Relaxed structures: La6RuNi4Al3Sn

One point defect at a time was put into La6RuNi4Al3Sn: Ru-on-Al antisite; Ru-on-Ni antisite (12-fold site). The perfect cell has 30 atoms. Its lattice was held, and the atoms relaxed.

La6RuNi4Al3Sn (P-6m2), relaxed in r2SCAN (VASP):
{"group": "P-6m2", "cell": {"a": 9.596, "c": 4.269}, "sites": [["Al", "3k", 0.4777, 0.2388, 0.5], ["La", "3j", 0.0129, 0.5064, 0], ["La", "3k", 0.1258, 0.2515, 0.5], ["Ni", "1e", "2/3", "1/3", 0], ["Ni", "3j", 0.3141, 0.1571, 0], ["Ru", "1a", 0, 0, 0], ["Sn", "1d", "1/3", "2/3", 0.5]]}

La6RuNi4Al3Sn (P-6m2), relaxed in PBEsol (VASP):
{"group": "P-6m2", "cell": {"a": 9.499, "c": 4.203}, "sites": [["Al", "3k", 0.4753, 0.2377, 0.5], ["La", "3j", 0.016, 0.508, 0], ["La", "3k", 0.1264, 0.2529, 0.5], ["Ni", "1e", "2/3", "1/3", 0], ["Ni", "3j", 0.313, 0.1565, 0], ["Ru", "1a", 0, 0, 0], ["Sn", "1d", "1/3", "2/3", 0.5]]}

La6RuNi4Al3Sn (P-6m2), relaxed in SG4 (VASP):
{"group": "P-6m2", "cell": {"a": 9.496, "c": 4.207}, "sites": [["Al", "3k", 0.2377, 0.4754, 0.5], ["La", "3j", 0.5082, 0.0164, 0], ["La", "3k", 0.2529, 0.1264, 0.5], ["Ni", "1c", "1/3", "2/3", 0], ["Ni", "3j", 0.1565, 0.3129, 0], ["Ru", "1a", 0, 0, 0], ["Sn", "1f", "2/3", "1/3", 0.5]]}

A neutral Ru-on-Al antisite in La6RuNi4Al3Sn (P-6m2), 30-atom cell, relaxed in r2SCAN (VASP):
{"group": "Amm2", "cell": {"a": 8.539, "b": 9.596, "c": 16.621}, "sites": [["Al", "2a", 0, 0, 0.0963], ["Al", "4d", 0, 0.142, 0.9527], ["Al", "4e", 0.5, 0.1372, 0.9552], ["La", "2a", 0, 0, 0.4578], ["La", "2b", 0.5, 0, 0.4549], ["La", "4c", 0.251, 0, 0.825], ["La", "4d", 0, 0.1873, 0.2677], ["La", "4e", 0.5, 0.1843, 0.2669], ["La", "8f", 0.2576, 0.2457, 0.5855], ["Ni", "4c", 0.2442, 0, 0.9949], ["Ni", "4c", 0.2464, 0, 0.178], ["Ni", "8f", 0.2492, 0.2445, 0.4114], ["Ru", "2b", 0.5, 0, 0.0962], ["Ru", "4c", 0.2496, 0, 0.3485], ["Sn", "2a", 0, 0, 0.6643], ["Sn", "2b", 0.5, 0, 0.6651]]}

A neutral Ru-on-Al antisite in La6RuNi4Al3Sn (P-6m2), 30-atom cell, relaxed in PBEsol (VASP):
{"group": "Amm2", "cell": {"a": 8.406, "b": 9.499, "c": 16.453}, "sites": [["Al", "2a", 0, 0, 0.0968], ["Al", "4d", 0, 0.1439, 0.952], ["Al", "4e", 0.5, 0.1396, 0.9556], ["La", "2a", 0, 0, 0.4588], ["La", "2b", 0.5, 0, 0.4568], ["La", "4c", 0.2508, 0, 0.824], ["La", "4d", 0, 0.1896, 0.2674], ["La", "4e", 0.5, 0.1852, 0.2664], ["La", "8f", 0.2582, 0.2435, 0.5867], ["Ni", "4c", 0.2442, 0, 0.9959], ["Ni", "4c", 0.2449, 0, 0.1796], ["Ni", "8f", 0.2499, 0.2414, 0.4112], ["Ru", "2b", 0.5, 0, 0.0968], ["Ru", "4c", 0.2486, 0, 0.344], ["Sn", "2a", 0, 0, 0.6642], ["Sn", "2b", 0.5, 0, 0.6657]]}

A neutral Ru-on-Al antisite in La6RuNi4Al3Sn (P-6m2), 30-atom cell, relaxed in SG4 (VASP):
{"group": "Amm2", "cell": {"a": 8.414, "b": 9.496, "c": 16.447}, "sites": [["Al", "2a", 0, 0, 0.9034], ["Al", "4d", 0, 0.1438, 0.048], ["Al", "4e", 0.5, 0.1397, 0.0442], ["La", "2a", 0, 0, 0.5411], ["La", "2b", 0.5, 0, 0.5433], ["La", "4c", 0.251, 0, 0.1759], ["La", "4d", 0, 0.19, 0.7324], ["La", "4e", 0.5, 0.1854, 0.7338], ["La", "8f", 0.2578, 0.2426, 0.4133], ["Ni", "4c", 0.2445, 0, 0.0033], ["Ni", "4c", 0.2451, 0, 0.8208], ["Ni", "8f", 0.2499, 0.2408, 0.5888], ["Ru", "2b", 0.5, 0, 0.9032], ["Ru", "4c", 0.2485, 0, 0.657], ["Sn", "2a", 0, 0, 0.3356], ["Sn", "2b", 0.5, 0, 0.3343]]}

A neutral Ru-on-Ni antisite (12-fold site) in La6RuNi4Al3Sn (P-6m2), 30-atom cell, relaxed in r2SCAN (VASP):
{"group": "P-6m2", "cell": {"a": 9.596, "c": 8.539}, "sites": [["Al", "6n", 0.0954, 0.1907, 0.25], ["La", "3j", 0.3519, 0.1759, 0], ["La", "3k", 0.3467, 0.1734, 0.5], ["La", "6n", 0.082, 0.541, 0.2507], ["Ni", "1b", 0, 0, 0.5], ["Ni", "3j", 0.1775, 0.355, 0], ["Ni", "3k", 0.1737, 0.3475, 0.5], ["Ru", "1a", 0, 0, 0], ["Ru", "1c", "1/3", "2/3", 0], ["Ru", "1d", "1/3", "2/3", 0.5], ["Sn", "2i", "2/3", "1/3", 0.2541]]}

A neutral Ru-on-Ni antisite (12-fold site) in La6RuNi4Al3Sn (P-6m2), 30-atom cell, relaxed in PBEsol (VASP):
{"group": "P-6m2", "cell": {"a": 9.499, "c": 8.406}, "sites": [["Al", "6n", 0.0967, 0.1934, 0.2495], ["La", "3j", 0.3556, 0.1778, 0], ["La", "3k", 0.3489, 0.1745, 0.5], ["La", "6n", 0.0805, 0.5403, 0.2508], ["Ni", "1b", 0, 0, 0.5], ["Ni", "3j", 0.1782, 0.3564, 0], ["Ni", "3k", 0.1748, 0.3495, 0.5], ["Ru", "1a", 0, 0, 0], ["Ru", "1c", "1/3", "2/3", 0], ["Ru", "1d", "1/3", "2/3", 0.5], ["Sn", "2i", "2/3", "1/3", 0.2554]]}

A neutral Ru-on-Ni antisite (12-fold site) in La6RuNi4Al3Sn (P-6m2), 30-atom cell, relaxed in SG4 (VASP):
{"group": "P-6m2", "cell": {"a": 9.496, "c": 8.414}, "sites": [["Al", "6n", 0.1932, 0.0966, 0.2495], ["La", "3j", 0.178, 0.3559, 0], ["La", "3k", 0.1747, 0.3493, 0.5], ["La", "6n", 0.5403, 0.0805, 0.2508], ["Ni", "1b", 0, 0, 0.5], ["Ni", "3j", 0.3562, 0.1781, 0], ["Ni", "3k", 0.3496, 0.1748, 0.5], ["Ru", "1a", 0, 0, 0], ["Ru", "1e", "2/3", "1/3", 0], ["Ru", "1f", "2/3", "1/3", 0.5], ["Sn", "2h", "1/3", "2/3", 0.2553]]}
